Crystal record: Ni3Ag2Cu3In4 (P3m1)

The starting structure is that of Cu2In (P6_3/mmc), with 3/8 of the Cu replaced by Ni and 1/4 of the Cu replaced by Ag in one ordered arrangement.

How was it computed?
Structure relaxed by PBEsol in the program VASP. Relaxed separately: the machine-learned potential MACE-MPA-0.

Computing times, on virtual CPUs of a shared server
Method | k-points | One run
PBEsol (VASP) | 8×8×3 | 3.3 min on 2 CPUs
MACE-MPA-0 | n/a | under 1 s on 1 CPU
One run is the wall time to compute the 12-atom cell from scratch, at fixed geometry with those k-points, plus any analysis of its bands, orbitals and charges, which differs between methods.

A machine-learned potential finds that this structure, once disturbed, distorts and gains at least 26 meV per atom. The density of states is a broadened average over interpolated bands, and can be 20% or more from the value at the Fermi level itself. The properties listed below are for a state with no moment on Ni.

Where are the atoms?
The crystal is trigonal, P3m1 (No. 156), with a = 4.366 Å, c = 10.957 Å. Its sites are Ni 1a (0, 0, 0.5148), 1a (0, 0, 0.7460), 1b (1/3, 2/3, 0.8436); Cu 1a (0, 0, 0.9775), 1b (1/3, 2/3, 0.3447), 1c (2/3, 1/3, 0.6554); Ag 1a (0, 0, 0.2641), 1c (2/3, 1/3, 0.1625); In 1c (2/3, 1/3, 0.4188), 1b (1/3, 2/3, 0.0796), 1c (2/3, 1/3, 0.8851), 1b (1/3, 2/3, 0.6080).

What does the calculation predict?
Property | Method and value
Formation energy (eV/atom) | PBEsol gives 0.012, MACE-MPA-0 gives 0.032
Volume per atom (Å³) | PBEsol gives 15.07, MACE-MPA-0 gives 15.91
Density of states within 0.4 eV of E_F (states/eV per atom) | PBEsol gives 0.45

It has no band gap in PBEsol.

What is known of its stability?
At 0 K, MACE-MPA-0 finds it unstable against strain.